Relaxed structures: Pd6InBi2

Films of Pd6InBi2 with (10-10) faces were cut to different thicknesses. Each has the bulk's composition, and bare surfaces. Indices refer to the conventional cell of the ordered crystal (P-62m). The in-plane lattice was held at the bulk's, and all atoms relaxed.

Pd6InBi2 (P-62m), relaxed in PBEsol:
{"group": "P-62m", "cell": {"a": 7.522, "c": 3.231}, "sites": [["Bi", "2d", "1/3", "2/3", 0.5], ["In", "1a", 0, 0, 0], ["Pd", "3f", 0, 0.3671, 0], ["Pd", "3g", 0, 0.7114, 0.5]]}

The (10-10) surface of Pd6InBi2 (P-62m), 6.5 Å film, relaxed in r2SCAN:
9
Lattice="7.5475 0 0 0 3.2988 0 0 0 17.7823" pbc="T T F"
Pd 5.183 0 6.678
Bi 7.528 1.649 6.671
Pd 2.739 1.649 7.033
Pd 0.926 0 8.891
In 3.706 0 8.891
Pd 5.978 1.649 8.891
Pd 2.739 1.649 10.75
Pd 5.183 0 11.105
Bi 7.528 1.649 11.111

The (10-10) surface of Pd6InBi2 (P-62m), 6.5 Å film, relaxed in PBEsol:
9
Lattice="7.5222 0 0 0 3.2314 0 0 0 17.7823" pbc="T T F"
Pd 5.152 0 6.686
Bi 7.505 1.616 6.67
Pd 2.724 1.616 7.014
Pd 0.938 0 8.891
In 3.693 0 8.891
Pd 5.978 1.616 8.891
Pd 2.724 1.616 10.768
Pd 5.152 0 11.097
Bi 7.505 1.616 11.112

The (10-10) surface of Pd6InBi2 (P-62m), 13.0 Å film, relaxed in r2SCAN:
18
Lattice="7.5475 0 0 0 3.2988 0 0 0 24.2968" pbc="T T F"
Bi 7.522 1.649 6.6
Pd 5.175 0 6.678
Pd 2.775 1.649 7.053
Pd 0.936 0 8.75
In 3.723 0 8.936
Pd 5.933 1.649 8.87
Pd 2.705 1.649 10.816
Bi 0.021 1.649 10.992
Pd 5.174 0 11.299
Pd 1.4 0 12.998
Bi 3.794 1.649 13.305
Pd 6.479 1.649 13.481
In 7.497 0 15.361
Pd 2.159 1.649 15.427
Pd 4.709 0 15.547
Pd 6.549 1.649 17.244
Pd 1.402 0 17.619
Bi 3.748 1.649 17.697

The (10-10) surface of Pd6InBi2 (P-62m), 13.0 Å film, relaxed in PBEsol:
18
Lattice="7.5222 0 0 0 3.2314 0 0 0 24.2968" pbc="T T F"
Bi 7.505 1.616 6.614
Pd 5.143 0 6.692
Pd 2.762 1.616 7.046
Pd 0.949 0 8.776
In 3.715 0 8.948
Pd 5.939 1.616 8.875
Pd 2.675 1.616 10.829
Bi 0.013 1.616 11.004
Pd 5.149 0 11.294
Pd 1.388 0 13.003
Bi 3.774 1.616 13.293
Pd 6.436 1.616 13.468
In 7.476 0 15.349
Pd 2.178 1.616 15.422
Pd 4.711 0 15.521
Pd 6.523 1.616 17.25
Pd 1.381 0 17.605
Bi 3.744 1.616 17.682

The (10-10) surface of Pd6InBi2 (P-62m), 19.5 Å film, relaxed in r2SCAN:
27
Lattice="7.5475 0 0 0 3.2988 0 0 0 30.8114" pbc="T T F"
Bi 7.533 1.649 6.586
Pd 5.187 0 6.661
Pd 2.781 1.649 7.034
Pd 0.943 0 8.745
In 3.732 0 8.913
Pd 5.942 1.649 8.858
Pd 2.682 1.649 10.772
Bi 0.008 1.649 10.999
Pd 5.176 0 11.279
Pd 1.377 0 12.993
Bi 3.777 1.649 13.246
Pd 6.481 1.649 13.508
Pd 4.766 0 15.406
In 7.527 0 15.406
Pd 2.135 1.649 15.406
Pd 6.481 1.649 17.304
Bi 3.777 1.649 17.565
Pd 1.377 0 17.818
Pd 5.176 0 19.532
Bi 0.008 1.649 19.813
Pd 2.682 1.649 20.039
In 3.732 0 21.899
Pd 5.942 1.649 21.954
Pd 0.943 0 22.067
Pd 2.781 1.649 23.777
Pd 5.187 0 24.15
Bi 7.533 1.649 24.225

The (10-10) surface of Pd6InBi2 (P-62m), 19.5 Å film, relaxed in PBEsol:
27
Lattice="7.5222 0 0 0 3.2314 0 0 0 30.8114" pbc="T T F"
Bi 7.513 1.616 6.609
Pd 5.154 0 6.686
Pd 2.766 1.616 7.039
Pd 0.956 0 8.778
In 3.723 0 8.937
Pd 5.949 1.616 8.873
Pd 2.658 1.616 10.803
Bi 0.004 1.616 11.017
Pd 5.153 0 11.286
Pd 1.369 0 13.009
Bi 3.762 1.616 13.25
Pd 6.444 1.616 13.5
Pd 4.756 0 15.406
In 7.503 0 15.406
Pd 2.151 1.616 15.406
Pd 6.444 1.616 17.312
Bi 3.762 1.616 17.562
Pd 1.369 0 17.803
Pd 5.153 0 19.525
Bi 0.004 1.616 19.795
Pd 2.658 1.616 20.009
In 3.723 0 21.874
Pd 5.949 1.616 21.939
Pd 0.956 0 22.034
Pd 2.766 1.616 23.773
Pd 5.154 0 24.125
Bi 7.513 1.616 24.202
